Relaxed structures: MnFePtPd

Hydrostatic pressure was applied to MnFePtPd. The atoms and the lattice relaxed at each pressure.

MnFePtPd (Pmmm), at 2.5 GPa, spin-polarized, relaxed in PBEsol (VASP):
{"group": "Pmmm", "cell": {"a": 3.654, "b": 3.813, "c": 3.829}, "sites": [["Fe", "1a", 0, 0, 0], ["Mn", "1g", 0, 0.5, 0.5], ["Pd", "1d", 0.5, 0, 0.5], ["Pt", "1f", 0.5, 0.5, 0]]}

MnFePtPd (Pmmm), at 5 GPa, spin-polarized, relaxed in PBEsol (VASP):
{"group": "Pmmm", "cell": {"a": 3.643, "b": 3.797, "c": 3.812}, "sites": [["Fe", "1a", 0, 0, 0], ["Mn", "1g", 0, 0.5, 0.5], ["Pd", "1d", 0.5, 0, 0.5], ["Pt", "1f", 0.5, 0.5, 0]]}

MnFePtPd (Pmmm), at 10 GPa, spin-polarized, relaxed in PBEsol (VASP):
{"group": "Pmmm", "cell": {"a": 3.622, "b": 3.767, "c": 3.78}, "sites": [["Fe", "1a", 0, 0, 0], ["Mn", "1g", 0, 0.5, 0.5], ["Pd", "1d", 0.5, 0, 0.5], ["Pt", "1f", 0.5, 0.5, 0]]}
